Relaxed structures: Mn2IrCo

In Mn2IrCo at 7.5 GPa, every Ir atom was replaced by Ni or Pt. Each began in the structure of Mn2IrCo, and the atoms and the lattice relaxed at 7.5 GPa within its symmetry.

Mn2IrCo (C2/m), at 7.5 GPa, spin-polarized, not the ground state, relaxed in PBEsol (Quantum ESPRESSO):
{"group": "C2/m", "cell": {"a": 8.239, "b": 2.543, "c": 4.274, "beta": 100.54}, "sites": [["Co", "2a", 0, 0, 0], ["Ir", "2d", 0, 0.5, 0.5], ["Mn", "4i", 0.2478, 0.5, 0.2293]]}

Mn2IrCo (C2/m), at 7.5 GPa, spin-polarized, not the ground state, relaxed in LDA (SIESTA):
{"group": "C2/m", "cell": {"a": 8.178, "b": 2.529, "c": 4.252, "beta": 100.51}, "sites": [["Co", "2a", 0, 0, 0], ["Ir", "2d", 0, 0.5, 0.5], ["Mn", "4i", 0.2476, 0.5, 0.2281]]}

Mn2NiCo (C2/m), at 7.5 GPa, relaxed in PBEsol (Quantum ESPRESSO):
{"group": "C2/m", "cell": {"a": 8.084, "b": 2.402, "c": 4.15, "beta": 99.91}, "sites": [["Co", "2a", 0, 0, 0], ["Mn", "4i", 0.2475, 0.5, 0.2452], ["Ni", "2d", 0, 0.5, 0.5]]}

Mn2NiCo (C2/m), at 7.5 GPa, relaxed in LDA (SIESTA):
{"group": "C2/m", "cell": {"a": 8.019, "b": 2.386, "c": 4.126, "beta": 99.93}, "sites": [["Co", "2a", 0, 0, 0], ["Mn", "4i", 0.2476, 0.5, 0.2457], ["Ni", "2d", 0, 0.5, 0.5]]}

Mn2PtCo (C2/m), at 7.5 GPa, relaxed in PBEsol (Quantum ESPRESSO):
{"group": "C2/m", "cell": {"a": 8.297, "b": 2.547, "c": 4.307, "beta": 100.48}, "sites": [["Co", "2a", 0, 0, 0], ["Mn", "4i", 0.2464, 0.5, 0.2219], ["Pt", "2d", 0, 0.5, 0.5]]}

Mn2PtCo (C2/m), at 7.5 GPa, relaxed in LDA (SIESTA):
{"group": "C2/m", "cell": {"a": 8.234, "b": 2.537, "c": 4.286, "beta": 100.54}, "sites": [["Co", "2a", 0, 0, 0], ["Mn", "4i", 0.2459, 0.5, 0.2195], ["Pt", "2d", 0, 0.5, 0.5]]}
